Relaxed structures: Al4NP2Sb

Biaxial strain was applied to Al4NP2Sb in the (110) plane. Positive strain is tensile. Indices refer to the conventional cell of the ordered crystal (P-4m2). The atoms and the rest of the lattice relaxed, so that the only stress is the imposed one.

Al4NP2Sb (P-4m2), relaxed in HSE06 (our DFT code):
{"group": "P-4m2", "cell": {"a": 3.822, "c": 10.405}, "sites": [["Al", "2g", 0, 0.5, 0.0719], ["Al", "2g", 0, 0.5, 0.6646], ["N", "1a", 0, 0, 0], ["P", "2f", 0.5, 0.5, 0.2041], ["Sb", "1d", 0, 0, 0.5]]}

Al4NP2Sb (P-4m2), relaxed in AM05 (VASP):
{"group": "P-4m2", "cell": {"a": 3.834, "c": 10.327}, "sites": [["Al", "2g", 0, 0.5, 0.0685], ["Al", "2g", 0, 0.5, 0.6666], ["N", "1a", 0, 0, 0], ["P", "2f", 0.5, 0.5, 0.2016], ["Sb", "1d", 0, 0, 0.5]]}

Al4NP2Sb (P-4m2), relaxed in SOGGA (VASP):
{"group": "P-4m2", "cell": {"a": 3.83, "c": 10.247}, "sites": [["Al", "2g", 0, 0.5, 0.0665], ["Al", "2g", 0, 0.5, 0.6677], ["N", "1a", 0, 0, 0], ["P", "2f", 0.5, 0.5, 0.2002], ["Sb", "1d", 0, 0, 0.5]]}

Al4NP2Sb (P-4m2), relaxed in r2SCAN+SOC (our DFT code):
{"group": "P-4m2", "cell": {"a": 3.822, "c": 10.457}, "sites": [["Al", "2g", 0, 0.5, 0.0734], ["Al", "2g", 0, 0.5, 0.6641], ["N", "1a", 0, 0, 0], ["P", "2f", 0.5, 0.5, 0.205], ["Sb", "1d", 0, 0, 0.5]]}

Al4NP2Sb (P-4m2), -1.6% biaxial strain in the (110) plane, relaxed in HSE06 (our DFT code):
{"group": "C222", "cell": {"a": 5.319, "b": 5.474, "c": 10.239}, "sites": [["Al", "4k", 0.25, 0.25, 0.3345], ["Al", "4k", 0.25, 0.25, 0.9301], ["N", "2a", 0, 0, 0], ["P", "4j", 0, 0.5, 0.2028], ["Sb", "2d", 0, 0, 0.5]]}

Al4NP2Sb (P-4m2), -1.6% biaxial strain in the (110) plane, relaxed in PBEsol (our DFT code):
{"group": "C222", "cell": {"a": 5.327, "b": 5.485, "c": 10.174}, "sites": [["Al", "4k", 0.25, 0.25, 0.3333], ["Al", "4k", 0.25, 0.25, 0.9326], ["N", "2a", 0, 0, 0], ["P", "4j", 0, 0.5, 0.2011], ["Sb", "2d", 0, 0, 0.5]]}

Al4NP2Sb (P-4m2), -1.6% biaxial strain in the (110) plane, relaxed in r2SCAN (our DFT code):
{"group": "C222", "cell": {"a": 5.32, "b": 5.475, "c": 10.287}, "sites": [["Al", "4k", 0.25, 0.25, 0.335], ["Al", "4k", 0.25, 0.25, 0.9286], ["N", "2a", 0, 0, 0], ["P", "4j", 0, 0.5, 0.2037], ["Sb", "2d", 0, 0, 0.5]]}

Al4NP2Sb (P-4m2), -1.6% biaxial strain in the (110) plane, relaxed in r2SCAN+SOC (our DFT code):
{"group": "C222", "cell": {"a": 5.319, "b": 5.474, "c": 10.289}, "sites": [["Al", "4k", 0.25, 0.25, 0.335], ["Al", "4k", 0.25, 0.25, 0.9286], ["N", "2a", 0, 0, 0], ["P", "4j", 0, 0.5, 0.2038], ["Sb", "2d", 0, 0, 0.5]]}

Al4NP2Sb (P-4m2), -0.8% biaxial strain in the (110) plane, relaxed in HSE06 (our DFT code):
{"group": "C222", "cell": {"a": 5.362, "b": 5.44, "c": 10.322}, "sites": [["Al", "4k", 0.25, 0.25, 0.3349], ["Al", "4k", 0.25, 0.25, 0.9291], ["N", "2a", 0, 0, 0], ["P", "4j", 0, 0.5, 0.2034], ["Sb", "2d", 0, 0, 0.5]]}

Al4NP2Sb (P-4m2), -0.8% biaxial strain in the (110) plane, relaxed in PBEsol (our DFT code):
{"group": "C222", "cell": {"a": 5.37, "b": 5.45, "c": 10.257}, "sites": [["Al", "4k", 0.25, 0.25, 0.3337], ["Al", "4k", 0.25, 0.25, 0.9315], ["N", "2a", 0, 0, 0], ["P", "4j", 0, 0.5, 0.2018], ["Sb", "2d", 0, 0, 0.5]]}

Al4NP2Sb (P-4m2), -0.8% biaxial strain in the (110) plane, relaxed in r2SCAN (our DFT code):
{"group": "C222", "cell": {"a": 5.363, "b": 5.441, "c": 10.371}, "sites": [["Al", "4k", 0.25, 0.25, 0.3354], ["Al", "4k", 0.25, 0.25, 0.9276], ["N", "2a", 0, 0, 0], ["P", "4j", 0, 0.5, 0.2044], ["Sb", "2d", 0, 0, 0.5]]}

Al4NP2Sb (P-4m2), -0.8% biaxial strain in the (110) plane, relaxed in r2SCAN+SOC (our DFT code):
{"group": "C222", "cell": {"a": 5.363, "b": 5.44, "c": 10.373}, "sites": [["Al", "4k", 0.25, 0.25, 0.3354], ["Al", "4k", 0.25, 0.25, 0.9276], ["N", "2a", 0, 0, 0], ["P", "4j", 0, 0.5, 0.2044], ["Sb", "2d", 0, 0, 0.5]]}

Al4NP2Sb (P-4m2), +0.8% biaxial strain in the (110) plane, relaxed in HSE06 (our DFT code):
{"group": "C222", "cell": {"a": 5.371, "b": 5.449, "c": 10.488}, "sites": [["Al", "4k", 0.25, 0.25, 0.073], ["Al", "4k", 0.25, 0.25, 0.6642], ["N", "2a", 0, 0, 0], ["P", "4j", 0, 0.5, 0.2047], ["Sb", "2d", 0, 0, 0.5]]}

Al4NP2Sb (P-4m2), +0.8% biaxial strain in the (110) plane, relaxed in PBEsol (our DFT code):
{"group": "C222", "cell": {"a": 5.377, "b": 5.457, "c": 10.422}, "sites": [["Al", "4k", 0.25, 0.25, 0.0707], ["Al", "4k", 0.25, 0.25, 0.6654], ["N", "2a", 0, 0, 0], ["P", "4j", 0, 0.5, 0.2032], ["Sb", "2d", 0, 0, 0.5]]}

Al4NP2Sb (P-4m2), +0.8% biaxial strain in the (110) plane, relaxed in r2SCAN (our DFT code):
{"group": "C222", "cell": {"a": 5.372, "b": 5.45, "c": 10.538}, "sites": [["Al", "4k", 0.25, 0.25, 0.0744], ["Al", "4k", 0.25, 0.25, 0.6637], ["N", "2a", 0, 0, 0], ["P", "4j", 0, 0.5, 0.2056], ["Sb", "2d", 0, 0, 0.5]]}

Al4NP2Sb (P-4m2), +0.8% biaxial strain in the (110) plane, relaxed in r2SCAN+SOC (our DFT code):
{"group": "C222", "cell": {"a": 5.371, "b": 5.449, "c": 10.54}, "sites": [["Al", "4k", 0.25, 0.25, 0.0744], ["Al", "4k", 0.25, 0.25, 0.6637], ["N", "2a", 0, 0, 0], ["P", "4j", 0, 0.5, 0.2057], ["Sb", "2d", 0, 0, 0.5]]}

Al4NP2Sb (P-4m2), +1.6% biaxial strain in the (110) plane, relaxed in HSE06 (our DFT code):
{"group": "C222", "cell": {"a": 5.335, "b": 5.492, "c": 10.572}, "sites": [["Al", "4k", 0.25, 0.25, 0.074], ["Al", "4k", 0.25, 0.25, 0.6637], ["N", "2a", 0, 0, 0], ["P", "4j", 0, 0.5, 0.2054], ["Sb", "2d", 0, 0, 0.5]]}

Al4NP2Sb (P-4m2), +1.6% biaxial strain in the (110) plane, relaxed in PBEsol (our DFT code):
{"group": "C222", "cell": {"a": 5.339, "b": 5.5, "c": 10.505}, "sites": [["Al", "4k", 0.25, 0.25, 0.0717], ["Al", "4k", 0.25, 0.25, 0.665], ["N", "2a", 0, 0, 0], ["P", "4j", 0, 0.5, 0.2038], ["Sb", "2d", 0, 0, 0.5]]}

Al4NP2Sb (P-4m2), +1.6% biaxial strain in the (110) plane, relaxed in r2SCAN (our DFT code):
{"group": "C222", "cell": {"a": 5.336, "b": 5.493, "c": 10.622}, "sites": [["Al", "4k", 0.25, 0.25, 0.0753], ["Al", "4k", 0.25, 0.25, 0.6633], ["N", "2a", 0, 0, 0], ["P", "4j", 0, 0.5, 0.2063], ["Sb", "2d", 0, 0, 0.5]]}

Al4NP2Sb (P-4m2), +1.6% biaxial strain in the (110) plane, relaxed in AM05 (VASP):
{"group": "C222", "cell": {"a": 5.35, "b": 5.509, "c": 10.49}, "sites": [["Al", "4k", 0.25, 0.25, 0.0708], ["Al", "4k", 0.25, 0.25, 0.6657], ["N", "2a", 0, 0, 0], ["P", "4j", 0, 0.5, 0.203], ["Sb", "2d", 0, 0, 0.5]]}

Al4NP2Sb (P-4m2), +1.6% biaxial strain in the (110) plane, relaxed in SOGGA (VASP):
{"group": "C222", "cell": {"a": 5.342, "b": 5.504, "c": 10.41}, "sites": [["Al", "4k", 0.25, 0.25, 0.0688], ["Al", "4k", 0.25, 0.25, 0.6668], ["N", "2a", 0, 0, 0], ["P", "4j", 0, 0.5, 0.2017], ["Sb", "2d", 0, 0, 0.5]]}

Al4NP2Sb (P-4m2), +1.6% biaxial strain in the (110) plane, relaxed in r2SCAN+SOC (our DFT code):
{"group": "C222", "cell": {"a": 5.335, "b": 5.492, "c": 10.624}, "sites": [["Al", "4k", 0.25, 0.25, 0.0754], ["Al", "4k", 0.25, 0.25, 0.6633], ["N", "2a", 0, 0, 0], ["P", "4j", 0, 0.5, 0.2063], ["Sb", "2d", 0, 0, 0.5]]}

Al4NP2Sb (P-4m2), +1.6% biaxial strain in the (110) plane, other dimensions held, relaxed in HSE06 (our DFT code):
{"group": "C222", "cell": {"a": 5.405, "b": 5.492, "c": 10.572}, "sites": [["Al", "4k", 0.25, 0.25, 0.074], ["Al", "4k", 0.25, 0.25, 0.6637], ["N", "2a", 0, 0, 0], ["P", "4j", 0, 0.5, 0.2053], ["Sb", "2d", 0, 0, 0.5]]}

Al4NP2Sb (P-4m2), +1.6% biaxial strain in the (110) plane, other dimensions held, relaxed in PBEsol (our DFT code):
{"group": "C222", "cell": {"a": 5.414, "b": 5.5, "c": 10.505}, "sites": [["Al", "4k", 0.25, 0.25, 0.0718], ["Al", "4k", 0.25, 0.25, 0.665], ["N", "2a", 0, 0, 0], ["P", "4j", 0, 0.5, 0.2037], ["Sb", "2d", 0, 0, 0.5]]}

Al4NP2Sb (P-4m2), +1.6% biaxial strain in the (110) plane, other dimensions held, relaxed in r2SCAN (our DFT code):
{"group": "C222", "cell": {"a": 5.407, "b": 5.493, "c": 10.622}, "sites": [["Al", "4k", 0.25, 0.25, 0.0754], ["Al", "4k", 0.25, 0.25, 0.6633], ["N", "2a", 0, 0, 0], ["P", "4j", 0, 0.5, 0.2062], ["Sb", "2d", 0, 0, 0.5]]}

Al4NP2Sb (P-4m2), +1.6% biaxial strain in the (110) plane, other dimensions held, relaxed in r2SCAN+SOC (our DFT code):
{"group": "C222", "cell": {"a": 5.406, "b": 5.492, "c": 10.624}, "sites": [["Al", "4k", 0.25, 0.25, 0.0754], ["Al", "4k", 0.25, 0.25, 0.6633], ["N", "2a", 0, 0, 0], ["P", "4j", 0, 0.5, 0.2062], ["Sb", "2d", 0, 0, 0.5]]}
